Relaxed structures: Ni3P2

A uniaxial stress strained Ni3P2 along [100]. Positive strain is tensile. The atoms and the rest of the lattice relaxed, so that the only stress is the imposed one.

Ni3P2 (P-4m2), +1% uniaxial strain along [100], relaxed in r2SCAN:
{"group": "Pmm2", "cell": {"a": 3.211, "b": 3.259, "c": 5.77}, "sites": [["Ni", "1a", 0, 0, 0.9989], ["Ni", "1b", 0, 0.5, 0.3634], ["Ni", "1c", 0.5, 0, 0.6369], ["P", "1b", 0, 0.5, 0.7448], ["P", "1c", 0.5, 0, 0.2561]]}

Ni3P2 (P-4m2), +1% uniaxial strain along [100], relaxed in PBEsol:
{"group": "Pmm2", "cell": {"a": 3.173, "b": 3.229, "c": 5.793}, "sites": [["Ni", "1a", 0, 0, 0.9986], ["Ni", "1b", 0, 0.5, 0.3659], ["Ni", "1c", 0.5, 0, 0.6344], ["P", "1b", 0, 0.5, 0.7451], ["P", "1c", 0.5, 0, 0.2559]]}

Ni3P2 (P-4m2), +1% uniaxial strain along [100], relaxed in r2SCAN+rVV10:
{"group": "Pmm2", "cell": {"a": 3.197, "b": 3.247, "c": 5.765}, "sites": [["Ni", "1a", 0, 0, 0.9988], ["Ni", "1b", 0, 0.5, 0.3636], ["Ni", "1c", 0.5, 0, 0.6367], ["P", "1b", 0, 0.5, 0.7449], ["P", "1c", 0.5, 0, 0.256]]}

Ni3P2 (P-4m2), +1% uniaxial strain along [100], relaxed in HSE06:
{"group": "Pmm2", "cell": {"a": 3.13, "b": 3.201, "c": 5.909}, "sites": [["Ni", "1a", 0, 0, 0.9985], ["Ni", "1b", 0, 0.5, 0.3675], ["Ni", "1c", 0.5, 0, 0.6329], ["P", "1b", 0, 0.5, 0.7446], ["P", "1c", 0.5, 0, 0.2565]]}

Ni3P2 (P-4m2), +2% uniaxial strain along [100], relaxed in r2SCAN:
{"group": "Pmm2", "cell": {"a": 3.189, "b": 3.291, "c": 5.764}, "sites": [["Ni", "1a", 0, 0, 0.9976], ["Ni", "1b", 0, 0.5, 0.3632], ["Ni", "1c", 0.5, 0, 0.6374], ["P", "1b", 0, 0.5, 0.7453], ["P", "1c", 0.5, 0, 0.2565]]}

Ni3P2 (P-4m2), +2% uniaxial strain along [100], relaxed in PBEsol:
{"group": "Pmm2", "cell": {"a": 3.141, "b": 3.261, "c": 5.797}, "sites": [["Ni", "1a", 0, 0, 0.9971], ["Ni", "1b", 0, 0.5, 0.3663], ["Ni", "1c", 0.5, 0, 0.6344], ["P", "1b", 0, 0.5, 0.7458], ["P", "1c", 0.5, 0, 0.2564]]}

Ni3P2 (P-4m2), +2% uniaxial strain along [100], relaxed in r2SCAN+rVV10:
{"group": "Pmm2", "cell": {"a": 3.175, "b": 3.279, "c": 5.758}, "sites": [["Ni", "1a", 0, 0, 0.9975], ["Ni", "1b", 0, 0.5, 0.3634], ["Ni", "1c", 0.5, 0, 0.6372], ["P", "1b", 0, 0.5, 0.7455], ["P", "1c", 0.5, 0, 0.2564]]}

Ni3P2 (P-4m2), +2% uniaxial strain along [100], relaxed in HSE06:
{"group": "Pmm2", "cell": {"a": 3.09, "b": 3.233, "c": 5.922}, "sites": [["Ni", "1a", 0, 0, 0.9973], ["Ni", "1b", 0, 0.5, 0.3678], ["Ni", "1c", 0.5, 0, 0.6327], ["P", "1b", 0, 0.5, 0.7452], ["P", "1c", 0.5, 0, 0.257]]}

Ni3P2 (P-4m2), +3% uniaxial strain along [100], relaxed in r2SCAN:
{"group": "Pmm2", "cell": {"a": 3.16, "b": 3.323, "c": 5.764}, "sites": [["Ni", "1a", 0, 0, 0.9963], ["Ni", "1b", 0, 0.5, 0.3634], ["Ni", "1c", 0.5, 0, 0.6374], ["P", "1b", 0, 0.5, 0.7459], ["P", "1c", 0.5, 0, 0.2569]]}

Ni3P2 (P-4m2), +3% uniaxial strain along [100], relaxed in PBEsol:
{"group": "Pmm2", "cell": {"a": 3.111, "b": 3.293, "c": 5.799}, "sites": [["Ni", "1a", 0, 0, 0.9955], ["Ni", "1b", 0, 0.5, 0.3666], ["Ni", "1c", 0.5, 0, 0.6345], ["P", "1b", 0, 0.5, 0.7465], ["P", "1c", 0.5, 0, 0.2569]]}

Ni3P2 (P-4m2), +3% uniaxial strain along [100], relaxed in r2SCAN+rVV10:
{"group": "Pmm2", "cell": {"a": 3.147, "b": 3.311, "c": 5.757}, "sites": [["Ni", "1a", 0, 0, 0.9962], ["Ni", "1b", 0, 0.5, 0.3636], ["Ni", "1c", 0.5, 0, 0.6373], ["P", "1b", 0, 0.5, 0.7461], ["P", "1c", 0.5, 0, 0.2568]]}

Ni3P2 (P-4m2), +3% uniaxial strain along [100], relaxed in HSE06:
{"group": "Pmm2", "cell": {"a": 3.059, "b": 3.265, "c": 5.925}, "sites": [["Ni", "1a", 0, 0, 0.9963], ["Ni", "1b", 0, 0.5, 0.3676], ["Ni", "1c", 0.5, 0, 0.6329], ["P", "1b", 0, 0.5, 0.7458], ["P", "1c", 0.5, 0, 0.2574]]}

Ni3P2 (P-4m2), +3% uniaxial strain along [100], other dimensions held, relaxed in r2SCAN:
{"group": "Pmm2", "cell": {"a": 3.226, "b": 3.323, "c": 5.785}, "sites": [["Ni", "1a", 0, 0, 0.9978], ["Ni", "1b", 0, 0.5, 0.3633], ["Ni", "1c", 0.5, 0, 0.6372], ["P", "1b", 0, 0.5, 0.7452], ["P", "1c", 0.5, 0, 0.2564]]}

Ni3P2 (P-4m2), +3% uniaxial strain along [100], other dimensions held, relaxed in PBEsol:
{"group": "Pmm2", "cell": {"a": 3.197, "b": 3.293, "c": 5.8}, "sites": [["Ni", "1a", 0, 0, 0.9977], ["Ni", "1b", 0, 0.5, 0.3653], ["Ni", "1c", 0.5, 0, 0.6353], ["P", "1b", 0, 0.5, 0.7454], ["P", "1c", 0.5, 0, 0.2563]]}

Ni3P2 (P-4m2), +3% uniaxial strain along [100], other dimensions held, relaxed in r2SCAN+rVV10:
{"group": "Pmm2", "cell": {"a": 3.215, "b": 3.311, "c": 5.779}, "sites": [["Ni", "1a", 0, 0, 0.9978], ["Ni", "1b", 0, 0.5, 0.3634], ["Ni", "1c", 0.5, 0, 0.6372], ["P", "1b", 0, 0.5, 0.7453], ["P", "1c", 0.5, 0, 0.2564]]}

Ni3P2 (P-4m2), +3% uniaxial strain along [100], other dimensions held, relaxed in HSE06:
{"group": "Pmm2", "cell": {"a": 3.17, "b": 3.265, "c": 5.9}, "sites": [["Ni", "1a", 0, 0, 0.998], ["Ni", "1b", 0, 0.5, 0.3668], ["Ni", "1c", 0.5, 0, 0.6338], ["P", "1b", 0, 0.5, 0.7446], ["P", "1c", 0.5, 0, 0.2568]]}
